Crystal record: CdHg2Te3 (C222)

The starting structure is that of HgTe (F-43m), with 1/3 of the Hg replaced by Cd in one ordered arrangement.

The geometry is from LDA (VASP, 450 eV cutoff) under symmetry constraints. Single-point runs followed with mBJ (VASP). Values from the machine-learned potential MACE-MPA-0 follow a separate relaxation.

Computing times, on virtual CPUs of a shared server
Method | k-points | One run
LDA (VASP) | 5×5×4 | 3.6 min on 4 CPUs
mBJ (VASP) | 5×5×4 | 3.4 min on 8 CPUs
MACE-MPA-0 | n/a | under 1 s on 1 CPU
One run is the wall time to compute the 12-atom cell from scratch, at fixed geometry with those k-points, plus any analysis of its bands, orbitals and charges, which differs between methods.

Spin-orbit coupling is left out of the properties listed below, though the crystal holds Hg and Te.

{"space_group": "C222 (No. 21)", "abc_angstrom": [6.446, 19.328, 6.444], "angles": [90, 90, 90], "sites": [["Cd", "4g", 0, 0.3333, 0], ["Te", "4k", 0.25, 0.25, 0.2483], ["Te", "8l", 0.2494, 0.5836, 0.2494], ["Hg", "2a", 0, 0, 0], ["Hg", "2c", 0, 0.5, 0.5], ["Hg", "4h", 0, 0.1668, 0.5]]}

Cd has 4 Te at 2.78 Å; Hg has 4 Te at 2.79 to 2.80 Å.

At 0 K, MACE-MPA-0 finds no imaginary vibration in a supercell of 24 atoms.

Method | Band gap (eV) | Formation energy (eV/atom) | Volume per atom (Å³) | Bulk modulus (GPa)
LDA | 0.00 | −0.212 | 33.45 | n/a
mBJ | 0.63 | n/a | n/a | n/a
MACE-MPA-0 | n/a | −0.290 | 36.93 | 36

It has no band gap in LDA.